Relaxed structures: V3Ga2

Films of V3Ga2 with (100) faces were cut to different thicknesses. Each has the bulk's composition, and bare surfaces. The in-plane lattice was held at the bulk's, and all atoms relaxed.

V3Ga2 (P4/mbm), relaxed in PBEsol:
{"group": "P4/mbm", "cell": {"a": 6.518, "c": 3.238}, "sites": [["Ga", "4g", 0.1309, 0.3691, 0], ["V", "2a", 0, 0, 0], ["V", "4h", 0.1722, 0.6722, 0.5]]}

The (100) surface of V3Ga2 (P4/mbm), 6.5 Å film, relaxed in r2SCAN:
10
Lattice="6.5452 0 0 0 3.2617 0 0 0 18.5038" pbc="T T F"
Ga 0.731 0 6.445
V 5.08 1.631 6.733
V 3.377 0 7.642
Ga 5.817 0 8.503
V 1.358 1.631 8.5
Ga 2.545 0 10
V 4.63 1.631 10.004
V 0.105 0 10.862
V 1.807 1.631 11.771
Ga 4.003 0 12.059

The (100) surface of V3Ga2 (P4/mbm), 6.5 Å film, relaxed in PBEsol:
10
Lattice="6.5178 0 0 0 3.2384 0 0 0 18.5038" pbc="T T F"
Ga 0.728 0 6.441
V 5.038 1.619 6.759
V 3.367 0 7.654
Ga 5.805 0 8.508
V 1.356 1.619 8.506
Ga 2.546 0 9.996
V 4.615 1.619 9.997
V 0.109 0 10.85
V 1.779 1.619 11.745
Ga 3.987 0 12.063

The (100) surface of V3Ga2 (P4/mbm), 9.8 Å film, relaxed in r2SCAN:
15
Lattice="6.5452 0 0 0 3.2617 0 0 0 21.7628" pbc="T T F"
Ga 0.708 0 6.378
V 5.052 1.631 6.692
V 3.383 0 7.639
V 1.37 1.631 8.402
Ga 5.859 0 8.459
V 4.516 1.631 9.785
Ga 2.415 0 9.998
V 0 0 10.881
Ga 4.13 0 11.765
V 2.029 1.631 11.978
Ga 0.687 0 13.304
V 5.175 1.631 13.361
V 3.162 0 14.123
V 1.493 1.631 15.071
Ga 5.837 0 15.385

The (100) surface of V3Ga2 (P4/mbm), 9.8 Å film, relaxed in PBEsol:
15
Lattice="6.5178 0 0 0 3.2384 0 0 0 21.7628" pbc="T T F"
Ga 0.688 0 6.377
V 4.998 1.619 6.73
V 3.355 0 7.653
V 1.361 1.619 8.41
Ga 5.835 0 8.475
V 4.49 1.619 9.789
Ga 2.401 0 10.001
V 0 0 10.881
Ga 4.117 0 11.761
V 2.028 1.619 11.974
Ga 0.683 0 13.288
V 5.157 1.619 13.353
V 3.162 0 14.109
V 1.52 1.619 15.033
Ga 5.83 0 15.386

The (100) surface of V3Ga2 (P4/mbm), 13.0 Å film, relaxed in r2SCAN:
20
Lattice="6.5452 0 0 0 3.2617 0 0 0 25.0217" pbc="T T F"
Ga 0.706 0 6.355
V 5.064 1.631 6.671
V 3.397 0 7.619
Ga 5.869 0 8.45
V 1.365 1.631 8.375
V 4.494 1.631 9.738
Ga 2.394 0 9.961
V 6.544 0 10.893
Ga 4.098 0 11.706
V 2.067 1.631 11.939
V 5.34 1.631 13.083
Ga 0.826 0 13.315
V 3.271 0 14.129
Ga 5.667 0 15.06
V 1.222 1.631 15.284
Ga 2.596 0 16.572
V 4.637 1.631 16.646
V 0.124 0 17.403
V 1.792 1.631 18.35
Ga 3.979 0 18.666

The (100) surface of V3Ga2 (P4/mbm), 13.0 Å film, relaxed in PBEsol:
20
Lattice="6.5178 0 0 0 3.2384 0 0 0 25.0217" pbc="T T F"
Ga 0.691 0 6.367
V 5.008 1.619 6.721
V 3.37 0 7.642
V 1.362 1.619 8.397
Ga 5.847 0 8.475
V 4.481 1.619 9.762
Ga 2.386 0 9.979
V 0 0 10.901
Ga 4.094 0 11.717
V 2.09 1.619 11.957
V 5.349 1.619 13.065
Ga 0.835 0 13.305
V 3.259 0 14.121
Ga 5.645 0 15.043
V 1.222 1.619 15.26
Ga 2.588 0 16.546
V 4.621 1.619 16.625
V 0.112 0 17.38
V 1.75 1.619 18.301
Ga 3.949 0 18.655
